Ag2In2GeO6 (C2/m)

The starting structure is a calculated one from the Alexandria database (agm004580003).

Our DFT code relaxed the cell in HSE06, with our DFT code's soft PAW datasets, plane waves to 420 eV, Gaussian smearing of 0.02 eV. That geometry also served for mBEEF (VASP). A copy was also relaxed with r2SCAN (our DFT code) and the machine-learned potential SevenNet-0.

Computing times, on virtual CPUs of a shared AMD EPYC server
Method | k-points | One run
HSE06 (our DFT code) | 6×6×4 | 80 s on 4 CPUs
HSE06 (VASP) | 4×4×3 | not given
r2SCAN (our DFT code) | 6×6×4 | 77 s on 1 CPU
mBEEF (VASP) | 6×6×4 | not given
r2SCAN+D3(BJ)-ATM (our DFT code) | 6×6×4 | 85 s on 2 CPUs
HISS (our DFT code) | 4×4×3 | 59 s on 2 CPUs
SevenNet-0 | n/a | under 1 s on 1 CPU
One run is the wall time to compute the 11-atom cell from scratch, at fixed geometry with those k-points, plus any analysis of its bands, orbitals and charges, which differs between methods. Semilocal runs correct the energies, forces and stresses of HSE06 (VASP) and HISS (our DFT code) for a coarse k-mesh, and a single run's time leaves them out.

mBEEF is a meta-GGA that was fitted to molecules, solids and adsorption together. mBEEF typically makes a semiconductor's gap 0.5 eV too narrow.

The crystal is monoclinic (C2/m). Its primitive cell in POSCAR format:
Ag2In2GeO6
1.0
2.7162 -4.7398 0.0026
2.7162 4.7398 0.0026
-0.9726 0 6.2689
O Ge Ag In
6 1 2 2
Direct
0.3202 0.3202 0.6547
0.6798 0.6798 0.3453
0.9623 0.2679 0.3323
0.0377 0.7321 0.6677
0.7321 0.0377 0.6677
0.2679 0.9623 0.3323
0 0 0.5
0.8434 0.1566 0
0.1566 0.8434 0
0.6633 0.3367 0.5
0.3367 0.6633 0.5

In has 6 O at 2.15 to 2.20 Å; Ge has 6 O at 1.86 to 1.96 Å.

Property | HSE06 | r2SCAN | SevenNet-0 | mBEEF
Band gap (eV) | 1.96 | 0.99 | n/a | 0.98
Formation energy (eV/atom) | −1.192 | −1.329 | −1.209 | n/a
Volume per atom (Å³) | 14.68 | 14.55 | 15.47 | n/a
Bulk modulus (GPa) | n/a | n/a | 88 | n/a
Harmonic-mean electron mass (m_e) | n/a | 0.385 | n/a | 0.384
Harmonic-mean hole mass (m_e) | n/a | 1.69 | n/a | 1.79

In HSE06 the gap is indirect; the conduction edge is mainly In s, O s and Ag d. The hybrid HISS in our DFT code disagrees on the band gap, giving 2.74 eV. Local-orbital LDA in the program SIESTA has no result, as it relaxes the parent to another structure.

At 0 K, PBEsol in our DFT code finds no imaginary vibration at the zone centre.